Relaxed structures: Rb2MgF4

A uniaxial stress strained Rb2MgF4 along [100]. Positive strain is tensile. The atoms and the rest of the lattice relaxed, so that the only stress is the imposed one.

Rb2MgF4 (I4/mmm), relaxed in HSE06 (our DFT code):
{"group": "I4/mmm", "cell": {"a": 4.083, "c": 13.9}, "sites": [["F", "4c", 0, 0.5, 0], ["F", "4e", 0, 0, 0.1437], ["Mg", "2a", 0, 0, 0], ["Rb", "4e", 0, 0, 0.352]]}

Rb2MgF4 (I4/mmm), relaxed in AM05 (VASP):
{"group": "I4/mmm", "cell": {"a": 4.086, "c": 13.888}, "sites": [["F", "4c", 0, 0.5, 0], ["F", "4e", 0, 0, 0.1444], ["Mg", "2a", 0, 0, 0], ["Rb", "4e", 0, 0, 0.3523]]}

Rb2MgF4 (I4/mmm), relaxed in vdW-DF3-opt2 (Quantum ESPRESSO):
{"group": "I4/mmm", "cell": {"a": 4.06, "c": 13.776}, "sites": [["F", "4c", 0, 0.5, 0], ["F", "4e", 0, 0, 0.1462], ["Mg", "2a", 0, 0, 0], ["Rb", "4e", 0, 0, 0.3508]]}

Rb2MgF4 (I4/mmm), relaxed in r2SCAN+D3(BJ) (VASP):
{"group": "I4/mmm", "cell": {"a": 4.023, "c": 13.704}, "sites": [["F", "4c", 0, 0.5, 0], ["F", "4e", 0, 0, 0.145], ["Mg", "2a", 0, 0, 0], ["Rb", "4e", 0, 0, 0.3504]]}

Rb2MgF4 (I4/mmm), relaxed in LDA (SIESTA):
{"group": "I4/mmm", "cell": {"a": 3.978, "c": 13.406}, "sites": [["F", "4c", 0, 0.5, 0], ["F", "4e", 0, 0, 0.148], ["Mg", "2a", 0, 0, 0], ["Rb", "4e", 0, 0, 0.3514]]}

Rb2MgF4 (I4/mmm), +1% uniaxial strain along [100], relaxed in HSE06 (our DFT code):
{"group": "Immm", "cell": {"a": 4.071, "b": 4.124, "c": 13.866}, "sites": [["F", "2b", 0, 0.5, 0.5], ["F", "2d", 0, 0.5, 0], ["F", "4i", 0, 0, 0.1438], ["Mg", "2a", 0, 0, 0], ["Rb", "4i", 0, 0, 0.3521]]}

Rb2MgF4 (I4/mmm), +1% uniaxial strain along [100], relaxed in PBEsol (our DFT code):
{"group": "Immm", "cell": {"a": 4.045, "b": 4.096, "c": 13.7}, "sites": [["F", "2b", 0, 0.5, 0.5], ["F", "2d", 0, 0.5, 0], ["F", "4i", 0, 0, 0.1458], ["Mg", "2a", 0, 0, 0], ["Rb", "4i", 0, 0, 0.3521]]}

Rb2MgF4 (I4/mmm), +1% uniaxial strain along [100], relaxed in r2SCAN (our DFT code):
{"group": "Immm", "cell": {"a": 4.041, "b": 4.093, "c": 13.76}, "sites": [["F", "2b", 0, 0.5, 0.5], ["F", "2d", 0, 0.5, 0], ["F", "4i", 0, 0, 0.1446], ["Mg", "2a", 0, 0, 0], ["Rb", "4i", 0, 0, 0.3515]]}

Rb2MgF4 (I4/mmm), +1% uniaxial strain along [100], relaxed in AM05 (VASP):
{"group": "Immm", "cell": {"a": 4.075, "b": 4.127, "c": 13.854}, "sites": [["F", "2b", 0, 0.5, 0.5], ["F", "2d", 0, 0.5, 0], ["F", "4i", 0, 0, 0.1445], ["Mg", "2a", 0, 0, 0], ["Rb", "4i", 0, 0, 0.3525]]}

Rb2MgF4 (I4/mmm), +1% uniaxial strain along [100], relaxed in r2SCAN+D3(BJ) (VASP):
{"group": "Immm", "cell": {"a": 4.011, "b": 4.064, "c": 13.675}, "sites": [["F", "2b", 0, 0.5, 0.5], ["F", "2d", 0, 0.5, 0], ["F", "4i", 0, 0, 0.145], ["Mg", "2a", 0, 0, 0], ["Rb", "4i", 0, 0, 0.3506]]}

Rb2MgF4 (I4/mmm), +2% uniaxial strain along [100], relaxed in HSE06 (our DFT code):
{"group": "Immm", "cell": {"a": 4.061, "b": 4.164, "c": 13.832}, "sites": [["F", "2b", 0, 0.5, 0.5], ["F", "2d", 0, 0.5, 0], ["F", "4i", 0, 0, 0.1439], ["Mg", "2a", 0, 0, 0], ["Rb", "4i", 0, 0, 0.3523]]}

Rb2MgF4 (I4/mmm), +2% uniaxial strain along [100], relaxed in PBEsol (our DFT code):
{"group": "Immm", "cell": {"a": 4.035, "b": 4.137, "c": 13.667}, "sites": [["F", "2b", 0, 0.5, 0.5], ["F", "2d", 0, 0.5, 0], ["F", "4i", 0, 0, 0.1459], ["Mg", "2a", 0, 0, 0], ["Rb", "4i", 0, 0, 0.3523]]}

Rb2MgF4 (I4/mmm), +2% uniaxial strain along [100], relaxed in r2SCAN (our DFT code):
{"group": "Immm", "cell": {"a": 4.03, "b": 4.134, "c": 13.73}, "sites": [["F", "2b", 0, 0.5, 0.5], ["F", "2d", 0, 0.5, 0], ["F", "4i", 0, 0, 0.1447], ["Mg", "2a", 0, 0, 0], ["Rb", "4i", 0, 0, 0.3516]]}

Rb2MgF4 (I4/mmm), +2% uniaxial strain along [100], relaxed in AM05 (VASP):
{"group": "Immm", "cell": {"a": 4.065, "b": 4.168, "c": 13.819}, "sites": [["F", "2b", 0, 0.5, 0.5], ["F", "2d", 0, 0.5, 0], ["F", "4i", 0, 0, 0.1445], ["Mg", "2a", 0, 0, 0], ["Rb", "4i", 0, 0, 0.3526]]}

Rb2MgF4 (I4/mmm), +2% uniaxial strain along [100], relaxed in r2SCAN+D3(BJ) (VASP):
{"group": "Immm", "cell": {"a": 4.0, "b": 4.104, "c": 13.647}, "sites": [["F", "2b", 0, 0.5, 0.5], ["F", "2d", 0, 0.5, 0], ["F", "4i", 0, 0, 0.1451], ["Mg", "2a", 0, 0, 0], ["Rb", "4i", 0, 0, 0.3508]]}

Rb2MgF4 (I4/mmm), +3% uniaxial strain along [100], relaxed in HSE06 (our DFT code):
{"group": "Immm", "cell": {"a": 4.051, "b": 4.205, "c": 13.799}, "sites": [["F", "2b", 0, 0.5, 0.5], ["F", "2d", 0, 0.5, 0], ["F", "4i", 0, 0, 0.1439], ["Mg", "2a", 0, 0, 0], ["Rb", "4i", 0, 0, 0.3524]]}

Rb2MgF4 (I4/mmm), +3% uniaxial strain along [100], relaxed in PBEsol (our DFT code):
{"group": "Immm", "cell": {"a": 4.026, "b": 4.177, "c": 13.635}, "sites": [["F", "2b", 0, 0.5, 0.5], ["F", "2d", 0, 0.5, 0], ["F", "4i", 0, 0, 0.1459], ["Mg", "2a", 0, 0, 0], ["Rb", "4i", 0, 0, 0.3525]]}

Rb2MgF4 (I4/mmm), +3% uniaxial strain along [100], relaxed in r2SCAN (our DFT code):
{"group": "Immm", "cell": {"a": 4.02, "b": 4.174, "c": 13.7}, "sites": [["F", "2b", 0, 0.5, 0.5], ["F", "2d", 0, 0.5, 0], ["F", "4i", 0, 0, 0.1448], ["Mg", "2a", 0, 0, 0], ["Rb", "4i", 0, 0, 0.3518]]}

Rb2MgF4 (I4/mmm), +3% uniaxial strain along [100], relaxed in AM05 (VASP):
{"group": "Immm", "cell": {"a": 4.056, "b": 4.209, "c": 13.786}, "sites": [["F", "2b", 0, 0.5, 0.5], ["F", "2d", 0, 0.5, 0], ["F", "4i", 0, 0, 0.1446], ["Mg", "2a", 0, 0, 0], ["Rb", "4i", 0, 0, 0.3528]]}

Rb2MgF4 (I4/mmm), +3% uniaxial strain along [100], relaxed in vdW-DF3-opt2 (Quantum ESPRESSO):
{"group": "Immm", "cell": {"a": 4.028, "b": 4.182, "c": 13.688}, "sites": [["F", "2b", 0, 0.5, 0.5], ["F", "2d", 0, 0.5, 0], ["F", "4i", 0, 0, 0.1463], ["Mg", "2a", 0, 0, 0], ["Rb", "4i", 0, 0, 0.3514]]}

Rb2MgF4 (I4/mmm), +3% uniaxial strain along [100], relaxed in r2SCAN+D3(BJ) (VASP):
{"group": "Immm", "cell": {"a": 3.989, "b": 4.144, "c": 13.619}, "sites": [["F", "2b", 0, 0.5, 0.5], ["F", "2d", 0, 0.5, 0], ["F", "4i", 0, 0, 0.1452], ["Mg", "2a", 0, 0, 0], ["Rb", "4i", 0, 0, 0.351]]}

Rb2MgF4 (I4/mmm), +3% uniaxial strain along [100], relaxed in LDA (SIESTA):
{"group": "Immm", "cell": {"a": 3.949, "b": 4.097, "c": 13.319}, "sites": [["F", "2b", 0, 0.5, 0.5], ["F", "2d", 0, 0.5, 0], ["F", "4i", 0, 0, 0.1482], ["Mg", "2a", 0, 0, 0], ["Rb", "4i", 0, 0, 0.3521]]}

Rb2MgF4 (I4/mmm), +3% uniaxial strain along [100], other dimensions held, relaxed in HSE06 (our DFT code):
{"group": "Immm", "cell": {"a": 4.083, "b": 4.205, "c": 13.903}, "sites": [["F", "2b", 0, 0.5, 0.5], ["F", "2d", 0, 0.5, 0], ["F", "4i", 0, 0, 0.143], ["Mg", "2a", 0, 0, 0], ["Rb", "4i", 0, 0, 0.3532]]}

Rb2MgF4 (I4/mmm), +3% uniaxial strain along [100], other dimensions held, relaxed in PBEsol (our DFT code):
{"group": "Immm", "cell": {"a": 4.055, "b": 4.177, "c": 13.733}, "sites": [["F", "2b", 0, 0.5, 0.5], ["F", "2d", 0, 0.5, 0], ["F", "4i", 0, 0, 0.1451], ["Mg", "2a", 0, 0, 0], ["Rb", "4i", 0, 0, 0.353]]}

Rb2MgF4 (I4/mmm), +3% uniaxial strain along [100], other dimensions held, relaxed in r2SCAN (our DFT code):
{"group": "Immm", "cell": {"a": 4.052, "b": 4.174, "c": 13.791}, "sites": [["F", "2b", 0, 0.5, 0.5], ["F", "2d", 0, 0.5, 0], ["F", "4i", 0, 0, 0.144], ["Mg", "2a", 0, 0, 0], ["Rb", "4i", 0, 0, 0.3524]]}

Rb2MgF4 (I4/mmm), +3% uniaxial strain along [100], other dimensions held, relaxed in AM05 (VASP):
{"group": "Immm", "cell": {"a": 4.086, "b": 4.209, "c": 13.889}, "sites": [["F", "2b", 0, 0.5, 0.5], ["F", "2d", 0, 0.5, 0], ["F", "4i", 0, 0, 0.1437], ["Mg", "2a", 0, 0, 0], ["Rb", "4i", 0, 0, 0.3535]]}

Rb2MgF4 (I4/mmm), +3% uniaxial strain along [100], other dimensions held, relaxed in r2SCAN+D3(BJ) (VASP):
{"group": "Immm", "cell": {"a": 4.024, "b": 4.144, "c": 13.699}, "sites": [["F", "2b", 0, 0.5, 0.5], ["F", "2d", 0, 0.5, 0], ["F", "4i", 0, 0, 0.1445], ["Mg", "2a", 0, 0, 0], ["Rb", "4i", 0, 0, 0.3515]]}
